Relaxed structures: Cu2AlBSe4

A uniaxial stress strained Cu2AlBSe4 along [001]. Positive strain is tensile. The atoms and the rest of the lattice relaxed, so that the only stress is the imposed one.

Cu2AlBSe4 (I-4), relaxed in vdW-DF3-opt1 (Quantum ESPRESSO):
{"group": "I-4", "cell": {"a": 5.398, "c": 10.455}, "sites": [["Al", "2b", 0, 0, 0.5], ["B", "2c", 0, 0.5, 0.25], ["Cu", "2a", 0, 0, 0], ["Cu", "2d", 0, 0.5, 0.75], ["Se", "8g", 0.2214, 0.2729, 0.1359]]}

Cu2AlBSe4 (I-4), relaxed in HSEsol (our DFT code):
{"group": "I-4", "cell": {"a": 5.396, "c": 10.349}, "sites": [["Al", "2b", 0, 0, 0.5], ["B", "2c", 0, 0.5, 0.25], ["Cu", "2a", 0, 0, 0], ["Cu", "2d", 0, 0.5, 0.75], ["Se", "8g", 0.221, 0.2771, 0.1358]]}

Cu2AlBSe4 (I-4), -3% uniaxial strain along [001], relaxed in HSE06 (our DFT code):
{"group": "I-4", "cell": {"a": 5.53, "c": 10.083}, "sites": [["Al", "2b", 0, 0, 0.5], ["B", "2c", 0, 0.5, 0.25], ["Cu", "2a", 0, 0, 0], ["Cu", "2d", 0, 0.5, 0.75], ["Se", "8g", 0.2189, 0.7204, 0.3648]]}

Cu2AlBSe4 (I-4), -3% uniaxial strain along [001], relaxed in PBEsol (our DFT code):
{"group": "I-4", "cell": {"a": 5.436, "c": 10.129}, "sites": [["Al", "2b", 0, 0, 0.5], ["B", "2c", 0, 0.5, 0.25], ["Cu", "2a", 0, 0, 0], ["Cu", "2d", 0, 0.5, 0.75], ["Se", "8g", 0.2205, 0.273, 0.1359]]}

Cu2AlBSe4 (I-4), -3% uniaxial strain along [001], relaxed in r2SCAN (our DFT code):
{"group": "I-4", "cell": {"a": 5.487, "c": 10.13}, "sites": [["Al", "2b", 0, 0, 0.5], ["B", "2c", 0, 0.5, 0.25], ["Cu", "2a", 0, 0, 0], ["Cu", "2d", 0, 0.5, 0.75], ["Se", "8g", 0.2215, 0.2763, 0.1351]]}

Cu2AlBSe4 (I-4), -3% uniaxial strain along [001], relaxed in vdW-DF3-opt1 (Quantum ESPRESSO):
{"group": "I-4", "cell": {"a": 5.461, "c": 10.142}, "sites": [["Al", "2b", 0, 0, 0.5], ["B", "2c", 0, 0.5, 0.25], ["Cu", "2a", 0, 0, 0], ["Cu", "2d", 0, 0.5, 0.75], ["Se", "8g", 0.221, 0.2738, 0.1356]]}

Cu2AlBSe4 (I-4), -3% uniaxial strain along [001], relaxed in HSEsol (our DFT code):
{"group": "I-4", "cell": {"a": 5.46, "c": 10.038}, "sites": [["Al", "2b", 0, 0, 0.5], ["B", "2c", 0, 0.5, 0.25], ["Cu", "2a", 0, 0, 0], ["Cu", "2d", 0, 0.5, 0.75], ["Se", "8g", 0.2204, 0.278, 0.1354]]}

Cu2AlBSe4 (I-4), -1.5% uniaxial strain along [001], relaxed in HSE06 (our DFT code):
{"group": "I-4", "cell": {"a": 5.497, "c": 10.239}, "sites": [["Al", "2b", 0, 0, 0.5], ["B", "2c", 0, 0.5, 0.25], ["Cu", "2a", 0, 0, 0], ["Cu", "2d", 0, 0.5, 0.75], ["Se", "8g", 0.2194, 0.7207, 0.3646]]}

Cu2AlBSe4 (I-4), -1.5% uniaxial strain along [001], relaxed in PBEsol (our DFT code):
{"group": "I-4", "cell": {"a": 5.404, "c": 10.286}, "sites": [["Al", "2b", 0, 0, 0.5], ["B", "2c", 0, 0.5, 0.25], ["Cu", "2a", 0, 0, 0], ["Cu", "2d", 0, 0.5, 0.75], ["Se", "8g", 0.2207, 0.2726, 0.136]]}

Cu2AlBSe4 (I-4), -1.5% uniaxial strain along [001], relaxed in r2SCAN (our DFT code):
{"group": "I-4", "cell": {"a": 5.455, "c": 10.287}, "sites": [["Al", "2b", 0, 0, 0.5], ["B", "2c", 0, 0.5, 0.25], ["Cu", "2a", 0, 0, 0], ["Cu", "2d", 0, 0.5, 0.75], ["Se", "8g", 0.2217, 0.2759, 0.1352]]}

Cu2AlBSe4 (I-4), -1.5% uniaxial strain along [001], relaxed in vdW-DF3-opt1 (Quantum ESPRESSO):
{"group": "I-4", "cell": {"a": 5.429, "c": 10.298}, "sites": [["Al", "2b", 0, 0, 0.5], ["B", "2c", 0, 0.5, 0.25], ["Cu", "2a", 0, 0, 0], ["Cu", "2d", 0, 0.5, 0.75], ["Se", "8g", 0.2212, 0.2734, 0.1357]]}

Cu2AlBSe4 (I-4), -1.5% uniaxial strain along [001], relaxed in HSEsol (our DFT code):
{"group": "I-4", "cell": {"a": 5.427, "c": 10.194}, "sites": [["Al", "2b", 0, 0, 0.5], ["B", "2c", 0, 0.5, 0.25], ["Cu", "2a", 0, 0, 0], ["Cu", "2d", 0, 0.5, 0.75], ["Se", "8g", 0.2207, 0.2775, 0.1356]]}

Cu2AlBSe4 (I-4), +1.5% uniaxial strain along [001], relaxed in HSE06 (our DFT code):
{"group": "I-4", "cell": {"a": 5.435, "c": 10.551}, "sites": [["Al", "2b", 0, 0, 0.5], ["B", "2c", 0, 0.5, 0.25], ["Cu", "2a", 0, 0, 0], ["Cu", "2d", 0, 0.5, 0.75], ["Se", "8g", 0.2203, 0.7213, 0.3641]]}

Cu2AlBSe4 (I-4), +1.5% uniaxial strain along [001], relaxed in PBEsol (our DFT code):
{"group": "I-4", "cell": {"a": 5.344, "c": 10.599}, "sites": [["Al", "2b", 0, 0, 0.5], ["B", "2c", 0, 0.5, 0.25], ["Cu", "2a", 0, 0, 0], ["Cu", "2d", 0, 0.5, 0.75], ["Se", "8g", 0.2212, 0.2717, 0.1364]]}

Cu2AlBSe4 (I-4), +1.5% uniaxial strain along [001], relaxed in r2SCAN (our DFT code):
{"group": "I-4", "cell": {"a": 5.394, "c": 10.6}, "sites": [["Al", "2b", 0, 0, 0.5], ["B", "2c", 0, 0.5, 0.25], ["Cu", "2a", 0, 0, 0], ["Cu", "2d", 0, 0.5, 0.75], ["Se", "8g", 0.2223, 0.275, 0.1356]]}

Cu2AlBSe4 (I-4), +1.5% uniaxial strain along [001], relaxed in vdW-DF3-opt1 (Quantum ESPRESSO):
{"group": "I-4", "cell": {"a": 5.368, "c": 10.612}, "sites": [["Al", "2b", 0, 0, 0.5], ["B", "2c", 0, 0.5, 0.25], ["Cu", "2a", 0, 0, 0], ["Cu", "2d", 0, 0.5, 0.75], ["Se", "8g", 0.2217, 0.2725, 0.1361]]}

Cu2AlBSe4 (I-4), +1.5% uniaxial strain along [001], relaxed in HSEsol (our DFT code):
{"group": "I-4", "cell": {"a": 5.366, "c": 10.504}, "sites": [["Al", "2b", 0, 0, 0.5], ["B", "2c", 0, 0.5, 0.25], ["Cu", "2a", 0, 0, 0], ["Cu", "2d", 0, 0.5, 0.75], ["Se", "8g", 0.2213, 0.2767, 0.136]]}

Cu2AlBSe4 (I-4), +3% uniaxial strain along [001], relaxed in HSE06 (our DFT code):
{"group": "I-4", "cell": {"a": 5.406, "c": 10.707}, "sites": [["Al", "2b", 0, 0, 0.5], ["B", "2c", 0, 0.5, 0.25], ["Cu", "2a", 0, 0, 0], ["Cu", "2d", 0, 0.5, 0.75], ["Se", "8g", 0.2208, 0.7216, 0.3639]]}

Cu2AlBSe4 (I-4), +3% uniaxial strain along [001], relaxed in PBEsol (our DFT code):
{"group": "I-4", "cell": {"a": 5.315, "c": 10.756}, "sites": [["Al", "2b", 0, 0, 0.5], ["B", "2c", 0, 0.5, 0.25], ["Cu", "2a", 0, 0, 0], ["Cu", "2d", 0, 0.5, 0.75], ["Se", "8g", 0.2214, 0.2713, 0.1365]]}

Cu2AlBSe4 (I-4), +3% uniaxial strain along [001], relaxed in r2SCAN (our DFT code):
{"group": "I-4", "cell": {"a": 5.366, "c": 10.757}, "sites": [["Al", "2b", 0, 0, 0.5], ["B", "2c", 0, 0.5, 0.25], ["Cu", "2a", 0, 0, 0], ["Cu", "2d", 0, 0.5, 0.75], ["Se", "8g", 0.2226, 0.2745, 0.1358]]}

Cu2AlBSe4 (I-4), +3% uniaxial strain along [001], relaxed in vdW-DF3-opt1 (Quantum ESPRESSO):
{"group": "I-4", "cell": {"a": 5.339, "c": 10.769}, "sites": [["Al", "2b", 0, 0, 0.5], ["B", "2c", 0, 0.5, 0.25], ["Cu", "2a", 0, 0, 0], ["Cu", "2d", 0, 0.5, 0.75], ["Se", "8g", 0.2219, 0.2721, 0.1363]]}

Cu2AlBSe4 (I-4), +3% uniaxial strain along [001], relaxed in HSEsol (our DFT code):
{"group": "I-4", "cell": {"a": 5.337, "c": 10.659}, "sites": [["Al", "2b", 0, 0, 0.5], ["B", "2c", 0, 0.5, 0.25], ["Cu", "2a", 0, 0, 0], ["Cu", "2d", 0, 0.5, 0.75], ["Se", "8g", 0.2216, 0.2763, 0.1362]]}

Cu2AlBSe4 (I-4), +3% uniaxial strain along [001], other dimensions held, relaxed in HSE06 (our DFT code):
{"group": "I-4", "cell": {"a": 5.466, "c": 10.707}, "sites": [["Al", "2b", 0, 0, 0.5], ["B", "2c", 0, 0.5, 0.25], ["Cu", "2a", 0, 0, 0], ["Cu", "2d", 0, 0.5, 0.75], ["Se", "8g", 0.2194, 0.7214, 0.364]]}

Cu2AlBSe4 (I-4), +3% uniaxial strain along [001], other dimensions held, relaxed in PBEsol (our DFT code):
{"group": "I-4", "cell": {"a": 5.373, "c": 10.756}, "sites": [["Al", "2b", 0, 0, 0.5], ["B", "2c", 0, 0.5, 0.25], ["Cu", "2a", 0, 0, 0], ["Cu", "2d", 0, 0.5, 0.75], ["Se", "8g", 0.2211, 0.2721, 0.1365]]}

Cu2AlBSe4 (I-4), +3% uniaxial strain along [001], other dimensions held, relaxed in r2SCAN (our DFT code):
{"group": "I-4", "cell": {"a": 5.424, "c": 10.757}, "sites": [["Al", "2b", 0, 0, 0.5], ["B", "2c", 0, 0.5, 0.25], ["Cu", "2a", 0, 0, 0], ["Cu", "2d", 0, 0.5, 0.75], ["Se", "8g", 0.2224, 0.2755, 0.1357]]}

Cu2AlBSe4 (I-4), +3% uniaxial strain along [001], other dimensions held, relaxed in vdW-DF3-opt1 (Quantum ESPRESSO):
{"group": "I-4", "cell": {"a": 5.398, "c": 10.769}, "sites": [["Al", "2b", 0, 0, 0.5], ["B", "2c", 0, 0.5, 0.25], ["Cu", "2a", 0, 0, 0], ["Cu", "2d", 0, 0.5, 0.75], ["Se", "8g", 0.2217, 0.2728, 0.1362]]}

Cu2AlBSe4 (I-4), +3% uniaxial strain along [001], other dimensions held, relaxed in HSEsol (our DFT code):
{"group": "I-4", "cell": {"a": 5.395, "c": 10.659}, "sites": [["Al", "2b", 0, 0, 0.5], ["B", "2c", 0, 0.5, 0.25], ["Cu", "2a", 0, 0, 0], ["Cu", "2d", 0, 0.5, 0.75], ["Se", "8g", 0.2213, 0.2774, 0.1361]]}
